Computed properties of BeHg3O4 (I-42m)

BeHg3O4 was built from BeZn3O4 (I-42m) by replacing Zn by Hg.

Method
We optimised the atoms and lattice with plane-wave PBEsol in VASP, keeping the symmetry. For comparison we relaxed it with the machine-learned potential PET-OMat-S.

Computing times, on virtual CPUs of a shared server
Method | k-points | One run
PBEsol (VASP) | 11×11×11 | 2.4 min on 4 CPUs
TPSS (VASP) | 11×11×11 | 6.3 min on 16 CPUs
PET-OMat-S | n/a | under 1 s on 1 CPU
One run is the wall time to compute the 8-atom cell from scratch, at fixed geometry with those k-points, plus any analysis of its bands, orbitals and charges, which differs between methods.

The density of states is a broadened average over interpolated bands, and can be 20% or more from the value at the Fermi level itself. The orbitals' densities at the program's own Fermi level add up to more than the PBEsol density of states. Two such values in three are over 10% too low, and some by half.

Structure
The crystal is tetragonal (I-42m). Its primitive cell in JSON:
{"lattice_angstrom": [[-2.4213, 2.4213, 4.7638], [2.4213, -2.4213, 4.7638], [2.4213, 2.4213, -4.7638]], "species": ["Be", "O", "O", "O", "O", "Hg", "Hg", "Hg"], "fractional": [[0.0, 0.0, 0.0], [0.7027, 0.7027, 0.6046], [0.0981, 0.0981, 0.3954], [0.9019, 0.2973, 0.0], [0.2973, 0.9019, 0.0], [0.5, 0.5, 0.0], [0.25, 0.75, 0.5], [0.75, 0.25, 0.5]]}

Stability
At 0 K, PET-OMat-S finds no imaginary vibration in a supercell of 64 atoms.

Properties
Method | Formation energy (eV/atom) | Volume per atom (Å³) | Bulk modulus (GPa) | Density of states at E_F (states/eV per atom)
PBEsol | −0.828 | 13.96 | n/a | 0.09
PET-OMat-S | n/a | 14.63 | 101 | n/a

It has no band gap in PBEsol, and the states at the Fermi level are mainly O p.